Relaxed structures: Pr2O3

Biaxial strain was applied to Pr2O3 in the (11-20) plane. Positive strain is tensile. The atoms and the rest of the lattice relaxed, so that the only stress is the imposed one.

Pr2O3 (P-3m1), spin-polarized, relaxed in PBEsol (VASP):
{"group": "P-3m1", "cell": {"a": 3.78, "c": 5.858}, "sites": [["O", "1a", 0, 0, 0], ["O", "2d", "1/3", "2/3", 0.6469], ["Pr", "2d", "1/3", "2/3", 0.2425]]}

Pr2O3 (P-3m1), -1.2% biaxial strain in the (11-20) plane, spin-polarized, relaxed in PBEsol (VASP):
{"group": "C2/m", "cell": {"a": 6.469, "b": 3.824, "c": 5.788, "beta": 90.0}, "sites": [["O", "2a", 0, 0, 0], ["O", "4i", 0.1675, 0.5, 0.3522], ["Pr", "4i", 0.1697, 0.5, 0.7586]]}

Pr2O3 (P-3m1), -2.4% biaxial strain in the (11-20) plane, spin-polarized, relaxed in PBEsol (VASP):
{"group": "C2/m", "cell": {"a": 6.391, "b": 3.871, "c": 5.717, "beta": 90.0}, "sites": [["O", "2a", 0, 0, 0], ["O", "4i", 0.1687, 0.5, 0.3512], ["Pr", "4i", 0.1723, 0.5, 0.7596]]}

Pr2O3 (P-3m1), -3.6% biaxial strain in the (11-20) plane, spin-polarized, relaxed in PBEsol (VASP):
{"group": "C2/m", "cell": {"a": 6.312, "b": 3.918, "c": 5.647, "beta": 90.0}, "sites": [["O", "2a", 0, 0, 0], ["O", "4i", 0.1703, 0.5, 0.3499], ["Pr", "4i", 0.1745, 0.5, 0.7606]]}

Pr2O3 (P-3m1), -3.6% biaxial strain in the (11-20) plane, other dimensions held, spin-polarized, relaxed in PBEsol (VASP):
{"group": "C2/m", "cell": {"a": 6.312, "b": 3.78, "c": 5.647, "beta": 90.0}, "sites": [["O", "2a", 0, 0, 0], ["O", "4i", 0.1692, 0.5, 0.3524], ["Pr", "4i", 0.1698, 0.5, 0.762]]}
